Crystal record: Sc4N3F3 (C2)

This crystal was modelled from Al4N3F3 (C2; itself made from Al2O3 by substitution) by replacing Al by Sc.

How was it computed?
We optimised the atoms and lattice with plane-wave PBEsol in VASP, keeping the symmetry. For comparison we relaxed it with the machine-learned potential SevenNet-0.

Computing times, on virtual CPUs of a shared server
Method | k-points | One run
PBEsol (VASP) | 8×8×7 | 3.4 min on 8 CPUs
SevenNet-0 | n/a | under 1 s on 1 CPU
One run is the wall time to compute the 10-atom cell from scratch, at fixed geometry with those k-points, plus any analysis of its bands, orbitals and charges, which differs between methods.

Where are the atoms?
The crystal is monoclinic, C2 (No. 5), with a = 10.135 Å, b = 5.103 Å, c = 5.658 Å, β = 120.0°. Its sites are N 2a (0, 0.016, 0), 4c (0.1347, 0.402, 0.477); F 4c (0.1962, 0.574, 0.059), 2b (0, 0.929, 1/2); Sc 4c (0.1450, 0.786, 0.340), 4c (0.0790, 0.265, 0.799).

What does the calculation predict?
Property | PBEsol | SevenNet-0
Band gap (eV) | 1.85 | n/a
Formation energy (eV/atom) | −2.550 | −2.528
Volume per atom (Å³) | 12.67 | 13.00
Bulk modulus (GPa) | n/a | 116
Harmonic-mean electron mass (m_e) | 1.829 | n/a
Harmonic-mean hole mass (m_e) | 2.50 | n/a

In PBEsol the gap is indirect; the valence edge is mainly N p; the conduction edge is mainly Sc d.

What is known of its stability?
At 0 K, SevenNet-0 finds no imaginary vibration in a supercell of 80 atoms.